Relaxed structures: Ti3Hf2C2N3

The amount of P in Ti3Hf2C2N3 was varied, by putting it in place of one C atom in cells of 50 and 20 atoms. In each cell the atoms and the lattice relaxed.

Ti3Hf2C2N3 (I4/mmm), relaxed in SCAN (VASP):
{"group": "I4/mmm", "cell": {"a": 3.134, "c": 21.8}, "sites": [["C", "4e", 0, 0, 0.1953], ["Hf", "4e", 0, 0, 0.3034], ["N", "2a", 0, 0, 0], ["N", "4e", 0, 0, 0.4047], ["Ti", "2b", 0, 0, 0.5], ["Ti", "4e", 0, 0, 0.0969]]}

P substituting for C in Ti3Hf2C2N3 (I4/mmm), 10% P, relaxed in PBE (VASP):
{"group": "I4", "cell": {"a": 7.114, "c": 22.006}, "sites": [["C", "2a", 0, 0, 0.605], ["C", "8c", 0.1003, 0.699, 0.1059], ["C", "8c", 0.1036, 0.7025, 0.495], ["Hf", "2a", 0, 0, 0.1113], ["Hf", "2a", 0, 0, 0.4952], ["Hf", "8c", 0.101, 0.7006, 0.6043], ["Hf", "8c", 0.1059, 0.6841, 0.9963], ["N", "2a", 0, 0, 0.2077], ["N", "2a", 0, 0, 0.3942], ["N", "2a", 0, 0, 0.7981], ["N", "8c", 0.1004, 0.6975, 0.8942], ["N", "8c", 0.1005, 0.6999, 0.7051], ["N", "8c", 0.1006, 0.7006, 0.2998], ["P", "2a", 0, 0, 0.9964], ["Ti", "2a", 0, 0, 0.3], ["Ti", "2a", 0, 0, 0.7044], ["Ti", "2a", 0, 0, 0.8881], ["Ti", "8c", 0.1088, 0.6956, 0.3949], ["Ti", "8c", 0.1117, 0.6907, 0.2046], ["Ti", "8c", 0.1125, 0.6912, 0.7998]]}

P substituting for C in Ti3Hf2C2N3 (I4/mmm), 25% P, relaxed in PBE (VASP):
20
Lattice="3.2278 3.2278 0 3.2274 -3.2274 0 -1.6139 -1.6139 -11.061" pbc="T T T"
Ti 3.228 0 -11.058
N 1.614 1.614 -11.056
N 1.614 -1.614 -11.011
Ti 0 0 -11.048
Ti 1.614 -1.614 -8.963
N 0 0 -8.964
N 3.228 0 -9.004
Ti 1.614 1.614 -8.968
Hf 3.228 0 -6.879
C 1.614 -1.614 -6.778
Hf 0 0 -6.757
C 1.614 1.614 -6.787
P 3.228 0 -4.353
Hf 1.614 -1.614 -4.326
C 0 0 -4.297
Hf 1.614 1.614 -4.321
N 1.614 -1.614 -2.069
Ti 0 0 -2.081
N 1.614 1.614 -2.063
Ti 3.228 0 -1.948

P substituting for C in Ti3Hf2C2N3 (I4/mmm), 25% P, relaxed in SCAN (VASP):
20
Lattice="3.2054 3.2054 0 3.2041 -3.2041 0 -1.6027 -1.6027 -11.0146" pbc="T T T"
Ti -0.001 -3.205 -11.013
N 1.602 -1.602 -10.965
Ti 0 0 -11.005
N 1.603 1.603 -11.009
N 3.205 0.001 -8.959
Ti 1.602 -1.602 -8.914
N 0 0 -8.92
Ti 1.603 1.603 -8.917
C 1.602 -1.602 -6.751
Hf 3.205 0.001 -6.846
C 1.603 1.603 -6.759
Hf 0 0 -6.726
Hf 1.602 -1.602 -4.313
C 0 0 -4.28
P 3.205 0.001 -4.34
Hf 1.603 1.603 -4.308
N 1.602 -1.602 -2.064
Ti 0 0 -2.082
N 1.603 1.603 -2.06
Ti 3.205 0.001 -1.946
